Crystal record: ScMnBr5 (C2/c)

This crystal was derived from ScMnF5 (C2/c) by replacing F by Br.

The geometry is from PBEsol (our DFT code, 420 eV cutoff) under symmetry constraints. Values from the hybrid HSE06 (our DFT code) follow a separate relaxation.

Computing times, on virtual CPUs of a shared AMD EPYC server
Method | k-points | One run
PBEsol (our DFT code) | 5×5×3 | 1.7 min on 2 CPUs
r2SCAN (our DFT code) | 5×5×3 | 71 s on 2 CPUs
HSE06 (our DFT code) | 5×5×3 | 2.2 min on 12 CPUs
HISS (our DFT code) | 5×5×3 | 1.7 min on 12 CPUs
PBEsol+DMFT (w2dynamics) | 6×6×6 | not given
One run is the wall time to compute the 14-atom cell from scratch, at fixed geometry with those k-points, plus any analysis of its bands, orbitals and charges, which differs between methods. DMFT's k-points and times are for primitive cells, which can have fewer atoms, and one run covers its bands and all the iterations of its loop.

An atom moved by 1.5 Å as the cell relaxed, so its bonds may not be those that it was built with. The cell's proportions changed by 38% as it relaxed. The formation energy's elemental references include the Br2 molecule and antiferromagnetic fcc Mn. Bulk ScMnBr5 was computed with parallel spins. At its relaxed geometry under PBEsol, the lower of two antiparallel starts ends within 15 meV per magnetic atom, so the true order is left open.

The crystal is monoclinic (C2/c). Its primitive cell in POSCAR format:
ScMnBr5
1.0
5.0859 -4.9523 -0.3791
5.0859 4.9523 -0.3791
-4.5088 0 9.1861
Br Sc Mn
10 2 2
Direct
0.9351 0.0649 0.75
0.0649 0.9351 0.25
0.7851 0.3029 0.4791
0.2149 0.6971 0.5209
0.6971 0.2149 0.0209
0.3029 0.7851 0.9791
0.2465 0.341 0.1579
0.7535 0.659 0.8421
0.659 0.7535 0.3421
0.341 0.2465 0.6579
0 0 0.5
0 0 0
0.377 0.623 0.75
0.623 0.377 0.25

Property | Method and value
Band gap (eV) | PBEsol gives 1.90, HSE06 gives 3.90
Formation energy (eV/atom) | PBEsol gives −1.361, HSE06 gives −1.648
Spin moment per atom (μB) | PBEsol gives 0.71, HSE06 gives 0.71
Volume per atom (Å³) | PBEsol gives 31.84, HSE06 gives 34.36

In PBEsol the valence edge is mainly Br p and Mn d; the conduction edge is mainly Sc d and Mn d. r2SCAN-L in the program VASP has no result, as it failed a test of convergence. Dynamical mean-field theory (PBEsol+DMFT in w2dynamics; U = 6.8 eV and J = 0.76 eV on Mn d; a static U of 3 eV on Br p) describes the paramagnet at 600 K. Such results depend on U and J, and a gap is typically 0.6 eV off. The paramagnet is an insulator, whose states are 23% Mn d just below the gap and 0% just above. It has a gap of about 2.9 eV and unscreened d moments of up to 4.8 μB.

At 0 K, PBEsol finds a vibration that is very soft or unstable.